Relaxed structures: GeSe2

Shear strain was applied to GeSe2 between [100] and [010]. The strain is the decrease of the right angle between them, in hundredths of a radian. Only the atoms relaxed in the strained cells.

GeSe2 (Fdd2), +1.8% shear strain between [100] and [010], relaxed in r2SCAN (VASP):
{"group": "C2", "cell": {"a": 12.43, "b": 7.38, "c": 13.359, "beta": 116.69}, "sites": [["Ge", "2a", 0, 0.9886, 0], ["Ge", "2b", 0, 0.2448, 0.5], ["Ge", "4c", 0.011, 0.2541, 0.7756], ["Ge", "4c", 0.2368, 0.5037, 0.7256], ["Se", "4c", 0.0245, 0.0433, 0.6474], ["Se", "4c", 0.0685, 0.5556, 0.7599], ["Se", "4c", 0.1235, 0.7914, 0.1485], ["Se", "4c", 0.1399, 0.1472, 0.957], ["Se", "4c", 0.1822, 0.4021, 0.5412], ["Se", "4c", 0.1897, 0.3053, 0.2564]]}

GeSe2 (Fdd2), +1.8% shear strain between [100] and [010], relaxed in PBEsol (GPAW):
{"group": "C2", "cell": {"a": 12.398, "b": 7.078, "c": 13.208, "beta": 116.96}, "sites": [["Ge", "2a", 0, 0.9844, 0], ["Ge", "2b", 0, 0.2404, 0.5], ["Ge", "4c", 0.0178, 0.256, 0.7789], ["Ge", "4c", 0.2403, 0.5049, 0.7221], ["Se", "4c", 0.0305, 0.0292, 0.6513], ["Se", "4c", 0.0756, 0.5702, 0.7615], ["Se", "4c", 0.1214, 0.7771, 0.1522], ["Se", "4c", 0.1468, 0.1483, 0.9646], ["Se", "4c", 0.1818, 0.402, 0.5336], ["Se", "4c", 0.1845, 0.3193, 0.2585]]}

GeSe2 (Fdd2), +3.6% shear strain between [100] and [010], relaxed in r2SCAN (VASP):
{"group": "C2", "cell": {"a": 12.431, "b": 7.38, "c": 13.26, "beta": 115.87}, "sites": [["Ge", "2a", 0, 0.9843, 0], ["Ge", "2b", 0, 0.2488, 0.5], ["Ge", "4c", 0.011, 0.2543, 0.7765], ["Ge", "4c", 0.2375, 0.5036, 0.7264], ["Se", "4c", 0.0245, 0.0451, 0.6468], ["Se", "4c", 0.0695, 0.5559, 0.7621], ["Se", "4c", 0.1241, 0.7897, 0.1491], ["Se", "4c", 0.1393, 0.1437, 0.956], ["Se", "4c", 0.1818, 0.4055, 0.5402], ["Se", "4c", 0.1888, 0.3051, 0.2543]]}

GeSe2 (Fdd2), +3.6% shear strain between [100] and [010], relaxed in PBEsol (GPAW):
{"group": "C2", "cell": {"a": 12.4, "b": 7.078, "c": 13.11, "beta": 116.14}, "sites": [["Ge", "2a", 0, 0.98, 0], ["Ge", "2b", 0, 0.2446, 0.5], ["Ge", "4c", 0.0178, 0.2565, 0.7797], ["Ge", "4c", 0.241, 0.5045, 0.7228], ["Se", "4c", 0.0311, 0.0314, 0.651], ["Se", "4c", 0.0766, 0.5708, 0.7636], ["Se", "4c", 0.1223, 0.7751, 0.1525], ["Se", "4c", 0.1462, 0.1443, 0.9635], ["Se", "4c", 0.1814, 0.4058, 0.5326], ["Se", "4c", 0.1835, 0.3188, 0.2567]]}

GeSe2 (Fdd2), +5.4% shear strain between [100] and [010], relaxed in r2SCAN (VASP):
{"group": "C2", "cell": {"a": 12.434, "b": 7.38, "c": 13.162, "beta": 115.05}, "sites": [["Ge", "2a", 0, 0.981, 0], ["Ge", "2b", 0, 0.2521, 0.5], ["Ge", "4c", 0.0112, 0.2545, 0.7774], ["Ge", "4c", 0.2382, 0.5034, 0.727], ["Se", "4c", 0.0244, 0.0464, 0.6464], ["Se", "4c", 0.0705, 0.5561, 0.7642], ["Se", "4c", 0.1245, 0.7886, 0.1497], ["Se", "4c", 0.1389, 0.1408, 0.9552], ["Se", "4c", 0.1815, 0.4082, 0.5393], ["Se", "4c", 0.1879, 0.3049, 0.2525]]}

GeSe2 (Fdd2), +5.4% shear strain between [100] and [010], relaxed in PBEsol (GPAW):
{"group": "C2", "cell": {"a": 12.402, "b": 7.078, "c": 13.012, "beta": 115.32}, "sites": [["Ge", "2a", 0, 0.9763, 0], ["Ge", "2b", 0, 0.2481, 0.5], ["Ge", "4c", 0.0177, 0.2572, 0.7803], ["Ge", "4c", 0.2416, 0.504, 0.7234], ["Se", "4c", 0.0313, 0.033, 0.6506], ["Se", "4c", 0.0775, 0.5713, 0.7655], ["Se", "4c", 0.1229, 0.7735, 0.1529], ["Se", "4c", 0.1456, 0.1413, 0.9624], ["Se", "4c", 0.1812, 0.4085, 0.5317], ["Se", "4c", 0.1828, 0.3184, 0.2551]]}
